Relaxed structures: TaNbCN

Films of TaNbCN were cut with (010) or (100) faces. Each has the bulk's composition, and bare surfaces. Indices refer to the conventional cell of the ordered crystal (Pmm2). The in-plane lattice was held at the bulk's, and all atoms relaxed.

The (010) surface of TaNbCN (Pmm2), 11.0 Å film, relaxed in PBEsol (VASP):
20
Lattice="6.2904 0 0 0 3.1237 0 0 0 21.7863" pbc="T T F"
C 4.702 1.562 6.345
N 1.596 1.562 6.44
Ta 3.189 0 6.608
Nb 6.235 0 6.674
N 0.01 0 8.729
C 3.136 0 8.689
Ta 1.615 1.562 8.7
Nb 4.666 1.562 8.685
Ta 3.214 0 10.893
Nb 6.228 0 10.893
N 1.613 1.562 10.893
C 4.715 1.562 10.893
N 0.01 0 13.058
C 3.136 0 13.098
Ta 1.615 1.562 13.087
Nb 4.666 1.562 13.102
Nb 6.235 0 15.112
Ta 3.189 0 15.179
N 1.596 1.562 15.347
C 4.702 1.562 15.441

The (100) surface of TaNbCN (Pmm2), 7.8 Å film, relaxed in PBEsol (VASP):
20
Lattice="4.3933 0 0 0 6.2904 0 0 0 19.2476" pbc="T T F"
C 2.197 4.72 6.431
N 2.197 1.583 6.519
Ta 0 1.541 6.695
Nb 0 4.767 6.683
Ta 2.197 3.186 7.923
Nb 2.197 6.249 7.905
C 0 3.131 8.039
N 0 0.021 8.1
Ta 0 1.599 9.624
N 2.197 1.575 9.624
Nb 0 4.622 9.624
C 2.197 4.71 9.624
N 0 0.021 11.147
C 0 3.131 11.209
Ta 2.197 3.186 11.325
Nb 2.197 6.249 11.342
Ta 0 1.541 12.552
Nb 0 4.767 12.564
N 2.197 1.583 12.728
C 2.197 4.72 12.816
